Relaxed structures: In4GaN5

In In4GaN5, one N atom in 15 (site 5 of 5) was replaced by O or Sb. All runs used one cell of 30 atoms, in which the atoms and the lattice relaxed.

In4GaN5 (R3m), relaxed in r2SCAN+D3(BJ)-ATM:
{"group": "R3m", "cell": {"a": 3.456, "c": 42.524}, "sites": [["Ga", "3a", 0, 0, 0.6008], ["In", "3a", 0, 0, 0.2031], ["In", "3a", 0, 0, 0.3991], ["In", "3a", 0, 0, 0.801], ["In", "3a", 0, 0, 0.9971], ["N", "3a", 0, 0, 0.0476], ["N", "3a", 0, 0, 0.2542], ["N", "3a", 0, 0, 0.4496], ["N", "3a", 0, 0, 0.646], ["N", "3a", 0, 0, 0.8516]]}

In4GaN5 (R3m), relaxed in HSE06:
{"group": "R3m", "cell": {"a": 3.456, "c": 42.486}, "sites": [["Ga", "3a", 0, 0, 0.3992], ["In", "3a", 0, 0, 0.0028], ["In", "3a", 0, 0, 0.199], ["In", "3a", 0, 0, 0.6009], ["In", "3a", 0, 0, 0.7971], ["N", "3a", 0, 0, 0.1485], ["N", "3a", 0, 0, 0.3538], ["N", "3a", 0, 0, 0.5504], ["N", "3a", 0, 0, 0.746], ["N", "3a", 0, 0, 0.9523]]}

In4GaN5 (started in R3m), relaxed in LC-ωPBE:
{"group": "Cm", "cell": {"a": 5.921, "b": 3.418, "c": 14.152, "beta": 98.03}, "sites": [["Ga", "2a", 0.3992, 0, 0.1976], ["In", "2a", 0.0028, 0, 0.0084], ["In", "2a", 0.1009, 0.5, 0.8028], ["In", "2a", 0.1991, 0, 0.5971], ["In", "2a", 0.2971, 0.5, 0.3913], ["N", "2a", 0.0504, 0.5, 0.6511], ["N", "2a", 0.1484, 0, 0.4454], ["N", "2a", 0.246, 0.5, 0.2382], ["N", "2a", 0.3538, 0, 0.0614], ["N", "2a", 0.4522, 0.5, 0.8568]]}

O substituting for N (site 5 of 5) in In4GaN5 (R3m), 1 in 15, relaxed in r2SCAN:
30
Lattice="0 6.0049 0.0003 -5.2024 3.0025 0.0001 0 -2.001 14.2482" pbc="T T T"
In -0.041 0.023 0.094
In -1.693 3.026 0.094
In -3.468 5.956 0.094
O -3.468 2.001 0.913
N 0 2.001 0.903
N -1.734 5.004 0.903
Ga 0 2.002 2.842
Ga -1.734 5.004 2.842
Ga -3.468 2.002 2.903
N -1.748 1.009 3.367
N -3.468 3.987 3.367
N -5.188 7.014 3.368
In -1.734 1 5.58
In -3.468 4.005 5.58
In 0 4.002 5.58
N 0 0 6.334
N -1.734 3.003 6.334
N -3.468 6.005 6.337
In 0 0.001 8.497
In -1.734 3.003 8.497
In -3.468 6.005 8.5
N -3.468 2.004 9.274
N -0.001 2.002 9.274
N -1.733 5.004 9.275
In -3.468 2.008 11.418
In -0.004 2 11.418
In -1.73 5.003 11.418
N -1.745 0.996 12.221
N -3.468 4.017 12.221
N -5.191 7.001 12.221

O substituting for N (site 5 of 5) in In4GaN5 (R3m), 1 in 15, relaxed in PBEsol:
30
Lattice="0 5.9928 0.0003 -5.1917 2.9964 0.0001 0 -1.9969 14.2177" pbc="T T T"
In -0.043 0.024 0.09
In -1.688 3.02 0.09
In -3.461 5.942 0.09
O -3.461 1.997 0.907
N 0 1.997 0.9
N -1.73 4.993 0.9
Ga 0 1.998 2.842
Ga -1.731 4.994 2.842
Ga -3.461 1.998 2.903
N -1.743 1.006 3.364
N -3.461 3.981 3.364
N -5.179 6.999 3.364
In -1.73 0.998 5.57
In -3.461 3.996 5.57
In 0 3.994 5.57
N 0 0 6.323
N -1.73 2.997 6.323
N -3.461 5.993 6.325
In 0 0.001 8.479
In -1.73 2.997 8.479
In -3.461 5.993 8.483
N -3.461 2 9.253
N -0.001 1.998 9.254
N -1.729 4.994 9.254
In -3.461 2.004 11.391
In -0.004 1.996 11.392
In -1.726 4.993 11.392
N -1.742 0.994 12.19
N -3.461 4.009 12.19
N -5.181 6.987 12.19

O substituting for N (site 5 of 5) in In4GaN5 (R3m), 1 in 15, relaxed in r2SCAN+D3(BJ)-ATM:
30
Lattice="0 5.9909 0.0006 -5.1905 2.9955 0.0003 0 -1.9956 14.2211" pbc="T T T"
In -0.04 0.023 0.094
In -1.69 3.018 0.095
In -3.46 5.943 0.095
O -3.46 1.997 0.913
N 0 1.997 0.902
N -1.73 4.992 0.902
Ga 0 1.997 2.838
Ga -1.73 4.993 2.838
Ga -3.46 1.997 2.899
N -1.744 1.006 3.361
N -3.46 3.978 3.361
N -5.177 6.997 3.361
In -1.73 0.998 5.568
In -3.46 3.996 5.569
In -0.001 3.993 5.569
N 0 0 6.322
N -1.73 2.996 6.322
N -3.46 5.991 6.325
In 0 0.001 8.48
In -1.73 2.997 8.48
In -3.46 5.992 8.484
N -3.46 2 9.256
N -0.001 1.998 9.257
N -1.729 4.993 9.257
In -3.46 2.004 11.396
In -0.005 1.996 11.396
In -1.726 4.991 11.397
N -1.741 0.994 12.198
N -3.46 4.008 12.198
N -5.179 6.985 12.199

O substituting for N (site 5 of 5) in In4GaN5 (R3m), 1 in 15, relaxed in HSE06:
30
Lattice="0 5.9973 -0.0022 -5.1893 2.9986 -0.0011 0 -2.0043 14.2136" pbc="T T T"
In -0.042 0.025 0.087
In -1.687 3.023 0.086
In -3.46 5.948 0.085
O -3.46 1.998 0.909
N 0 1.999 0.891
N -1.73 4.997 0.89
Ga 0 1.998 2.831
Ga -1.73 4.997 2.83
Ga -3.46 1.998 2.895
N -1.743 1.006 3.37
N -3.46 3.982 3.369
N -5.176 7.004 3.368
In -1.729 0.998 5.573
In -3.46 3.998 5.572
In -0.001 3.996 5.572
N 0 -0.002 6.322
N -1.73 2.997 6.321
N -3.46 5.995 6.321
In 0 -0.003 8.481
In -1.73 2.996 8.479
In -3.46 5.994 8.481
N -3.46 1.996 9.246
N -0.001 1.995 9.247
N -1.729 4.994 9.245
In -3.46 1.999 11.389
In -0.004 1.992 11.389
In -1.726 4.991 11.388
N -1.74 0.988 12.182
N -3.46 4.005 12.181
N -5.179 6.986 12.18

Sb substituting for N (site 5 of 5) in In4GaN5 (R3m), 1 in 15, relaxed in r2SCAN:
30
Lattice="0 6.1226 0.0012 -5.3036 3.0613 0.0006 0 -2.0381 14.4878" pbc="T T T"
Sb -3.536 2.041 0.725
N -5.303 5.102 0.984
N -1.769 5.102 0.984
Ga 0 2.041 2.946
Ga -1.768 5.102 2.946
Ga -3.536 2.041 3.205
N -1.734 1.004 3.582
N -3.536 4.116 3.583
N -0.034 4.065 3.583
In -1.741 1.013 5.765
In -3.536 4.101 5.766
In -0.027 4.074 5.766
N -5.289 3.054 6.508
N -1.783 3.054 6.508
N -3.536 6.142 6.47
In -3.536 6.129 8.621
In -5.3 3.061 8.672
In -1.772 3.061 8.672
N -3.536 2.024 9.39
N -5.288 5.113 9.379
N -1.784 5.113 9.379
In -3.536 1.989 11.546
In -5.258 5.131 11.539
In -1.814 5.131 11.539
N -1.695 1.063 12.278
N -3.536 4.002 12.278
N -0.073 4.125 12.279
In -1.369 1.253 14.439
In -3.536 3.626 14.438
In -0.399 4.314 14.439

Sb substituting for N (site 5 of 5) in In4GaN5 (R3m), 1 in 15, relaxed in PBEsol:
30
Lattice="0 6.1064 0.001 -5.2893 3.0532 0.0005 0 -2.033 14.454" pbc="T T T"
Sb -3.526 2.036 0.712
N -5.288 5.089 0.985
N -1.764 5.089 0.985
Ga 0 2.035 2.945
Ga -1.763 5.089 2.946
Ga -3.526 2.035 3.198
N -1.731 1.002 3.573
N -3.526 4.103 3.573
N -0.032 4.055 3.573
In -1.736 1.011 5.753
In -3.526 4.089 5.753
In -0.027 4.064 5.753
N -5.275 3.046 6.494
N -1.778 3.046 6.494
N -3.526 6.125 6.454
In -3.526 6.113 8.599
In -5.285 3.053 8.654
In -1.767 3.053 8.654
N -3.526 2.018 9.369
N -5.273 5.1 9.358
N -1.78 5.1 9.358
In -3.526 1.982 11.519
In -5.243 5.117 11.512
In -1.81 5.117 11.512
N -1.691 1.06 12.249
N -3.526 3.992 12.249
N -0.072 4.113 12.249
In -1.358 1.254 14.4
In -3.526 3.608 14.4
In -0.405 4.307 14.401

Sb substituting for N (site 5 of 5) in In4GaN5 (R3m), 1 in 15, relaxed in r2SCAN+D3(BJ)-ATM:
30
Lattice="0 6.1072 0.0012 -5.29 3.0536 0.0006 0 -2.033 14.4562" pbc="T T T"
Sb -3.527 2.036 0.718
N -5.289 5.09 0.986
N -1.764 5.09 0.986
Ga 0 2.036 2.942
Ga -1.763 5.089 2.943
Ga -3.527 2.036 3.196
N -1.73 1.002 3.573
N -3.527 4.105 3.574
N -0.034 4.055 3.574
In -1.736 1.011 5.752
In -3.527 4.091 5.752
In -0.027 4.064 5.752
N -5.275 3.047 6.494
N -1.778 3.047 6.494
N -3.527 6.126 6.455
In -3.527 6.114 8.601
In -5.286 3.053 8.654
In -1.767 3.053 8.654
N -3.527 2.019 9.37
N -5.274 5.101 9.359
N -1.779 5.101 9.359
In -3.527 1.982 11.521
In -5.243 5.119 11.514
In -1.811 5.119 11.514
N -1.69 1.061 12.252
N -3.527 3.991 12.252
N -0.074 4.114 12.253
In -1.362 1.252 14.407
In -3.527 3.613 14.407
In -0.401 4.306 14.408

Sb substituting for N (site 5 of 5) in In4GaN5 (R3m), 1 in 15, relaxed in HSE06:
30
Lattice="0 6.1056 0.0027 -5.2924 3.0528 0.0014 0 -2.0287 14.4187" pbc="T T T"
Sb -3.528 2.019 0.694
N -5.291 5.075 0.973
N -1.766 5.075 0.973
Ga -0.001 2.04 2.924
Ga -1.763 5.093 2.926
Ga -3.528 2.042 3.165
N -1.731 1.009 3.568
N -3.528 4.109 3.567
N -0.033 4.062 3.569
In -1.738 1.016 5.738
In -3.528 4.096 5.739
In -0.027 4.069 5.74
N -3.528 6.131 6.443
N -5.278 3.053 6.48
N -1.779 3.053 6.48
In -5.288 3.059 8.637
In -1.768 3.059 8.637
In -3.528 6.119 8.585
N -3.528 2.025 9.35
N -5.275 5.107 9.338
N -1.781 5.107 9.338
In -3.528 1.986 11.502
In -5.248 5.12 11.494
In -1.809 5.12 11.494
N -1.689 1.066 12.22
N -3.528 3.994 12.219
N -0.076 4.119 12.221
In -1.368 1.237 14.382
In -3.528 3.6 14.378
In -0.396 4.29 14.383

Sb substituting for N (site 5 of 5) in In4GaN5 (R3m), 1 in 15, relaxed in LC-ωPBE:
30
Lattice="0 6.0332 0.0014 -5.2257 3.0166 0.0007 0 -2.0078 14.2605" pbc="T T T"
Sb -3.484 2.012 0.696
N -5.224 5.029 0.95
N -1.743 5.029 0.95
Ga 0 2.011 2.881
Ga -1.742 5.028 2.882
Ga -3.484 2.012 3.123
N -1.709 0.99 3.532
N -0.033 4.007 3.533
N -3.484 4.055 3.534
In -1.716 0.999 5.673
In -3.484 4.042 5.674
In -0.026 4.015 5.674
N -5.212 3.01 6.41
N -1.756 3.01 6.41
N -3.484 6.052 6.373
In -5.222 3.016 8.543
In -1.746 3.016 8.543
In -3.484 6.04 8.49
N -3.484 1.994 9.247
N -5.21 5.039 9.237
N -1.758 5.039 9.237
In -3.484 1.958 11.376
In -5.179 5.057 11.369
In -1.789 5.057 11.369
N -1.668 1.048 12.085
N -3.484 3.941 12.084
N -0.074 4.065 12.085
In -1.362 1.229 14.224
In -3.484 3.589 14.223
In -0.38 4.245 14.225
